Relaxed structures: Mg3PdZn2

In Mg3PdZn2, every Pd atom was replaced by Cu, Ag or Au. Each began in the structure of Mg3PdZn2, and the atoms and the lattice relaxed within its symmetry.

Mg3PdZn2 (P4/mmm), relaxed in PBEsol:
{"group": "P4/mmm", "cell": {"a": 3.215, "c": 9.639}, "sites": [["Mg", "1a", 0, 0, 0], ["Mg", "2g", 0, 0, 0.3449], ["Pd", "1d", 0.5, 0.5, 0.5], ["Zn", "2h", 0.5, 0.5, 0.1762]]}

Mg3PdZn2 (P4/mmm), relaxed in r2SCAN+D3(BJ)+SOC:
{"group": "P4/mmm", "cell": {"a": 3.191, "c": 9.601}, "sites": [["Mg", "1a", 0, 0, 0], ["Mg", "2g", 0, 0, 0.3436], ["Pd", "1d", 0.5, 0.5, 0.5], ["Zn", "2h", 0.5, 0.5, 0.1749]]}

Mg3CuZn2 (P4/mmm), relaxed in PBEsol:
{"group": "P4/mmm", "cell": {"a": 3.119, "c": 10.174}, "sites": [["Cu", "1d", 0.5, 0.5, 0.5], ["Mg", "1a", 0, 0, 0], ["Mg", "2g", 0, 0, 0.3477], ["Zn", "2h", 0.5, 0.5, 0.1752]]}

Mg3CuZn2 (P4/mmm), relaxed in r2SCAN+D3(BJ)+SOC:
{"group": "P4/mmm", "cell": {"a": 3.091, "c": 10.135}, "sites": [["Cu", "1d", 0.5, 0.5, 0.5], ["Mg", "1a", 0, 0, 0], ["Mg", "2g", 0, 0, 0.3471], ["Zn", "2h", 0.5, 0.5, 0.175]]}

Mg3AgZn2 (P4/mmm), relaxed in PBEsol:
{"group": "P4/mmm", "cell": {"a": 3.31, "c": 9.533}, "sites": [["Ag", "1d", 0.5, 0.5, 0.5], ["Mg", "1a", 0, 0, 0], ["Mg", "2g", 0, 0, 0.3315], ["Zn", "2h", 0.5, 0.5, 0.164]]}

Mg3AgZn2 (P4/mmm), relaxed in r2SCAN+D3(BJ)+SOC:
{"group": "P4/mmm", "cell": {"a": 3.29, "c": 9.458}, "sites": [["Ag", "1d", 0.5, 0.5, 0.5], ["Mg", "1a", 0, 0, 0], ["Mg", "2g", 0, 0, 0.3296], ["Zn", "2h", 0.5, 0.5, 0.1627]]}

Mg3AuZn2 (P4/mmm), relaxed in r2SCAN+D3(BJ)+SOC:
{"group": "P4/mmm", "cell": {"a": 3.28, "c": 9.431}, "sites": [["Au", "1d", 0.5, 0.5, 0.5], ["Mg", "1a", 0, 0, 0], ["Mg", "2g", 0, 0, 0.3363], ["Zn", "2h", 0.5, 0.5, 0.1663]]}
